La2Li3AlSn4 (P-4m2)

This crystal was derived from La2Ag3AlSn4 (P-4m2) by replacing Ag by Li.

The geometry is from PBEsol (VASP, 520 eV cutoff) under symmetry constraints. Values from the machine-learned potential PET-OMAD-S, r2SCAN (GPAW) and LDA (GPAW) follow a separate relaxation.

Computing times, on virtual CPUs of a shared Intel Xeon server
Method | k-points | One run
PBEsol (VASP) | 7×7×3 | not given
LDA (GPAW) | 7×7×3 | 3.6 min on 2 CPUs
r2SCAN (GPAW) | 7×7×3 | 20 min on 8 CPUs
HSE06 (VASP) | 8×8×4 | not given
PET-OMAD-S | n/a | under 1 s on 1 CPU
One run is the wall time to compute the 10-atom cell from scratch, at fixed geometry with those k-points, plus any analysis of its bands, orbitals and charges, which differs between methods. HSE06 (VASP) takes its exact exchange from every second k-point along each axis.

Optical values are for the mean permittivity over polarisations, from direct transitions, broadened by 0.1 eV or more, and lack excitons, local fields and phonons. They have a k-mesh of their own (10×10×4), which can leave them a few per cent off. Free electrons have Gaussian fillings of 0.2 eV here, and an assumed damping of 0.1 eV. In tests on known metals, the reflectance of orange or red light was typically 5 points off, but up to 30 in coloured ones such as copper and gold. In tests on known crystals, the index and extinction at 193 nm were typically 0.1 off, and at times 0.6. The density of states is a broadened average over interpolated bands, and can be 20% or more from the value at the Fermi level itself.

Formation energy (eV/atom): PBEsol gives −0.618, PET-OMAD-S gives −0.594, r2SCAN gives −0.648
Volume per atom (Å³): PBEsol gives 22.54, PET-OMAD-S gives 22.55, r2SCAN gives 23.40, LDA gives 21.87
Reflectance at 589 nm (%): PBEsol gives 52.4
Refractive index at 589 nm: PBEsol gives 3.95
Extinction coefficient at 193 nm: PBEsol gives 2.08
Bulk modulus (GPa): PET-OMAD-S gives 50
Density of states at E_F (states/eV per atom): PBEsol gives 0.14, r2SCAN gives 0.10, LDA gives 0.13

It has no band gap in PBEsol, and the states at the Fermi level are mainly Sn p and La d. It has none in HSE06 either.

At 0 K, PET-OMAD-S finds no imaginary vibration in a supercell of 40 atoms.

The crystal is tetragonal (P-4m2). Its primitive cell in POSCAR format:
La2Li3AlSn4
1.0
4.459 0 0
0 4.459 0
0 0 11.336
Al Li Sn La
1 3 4 2
Direct
0.5 0.5 0
0 0 0
0 0.5 0.6315
0.5 0 0.3685
0.5 0.5 0.5
0 0 0.5
0 0.5 0.8558
0.5 0 0.1442
0 0.5 0.257
0.5 0 0.743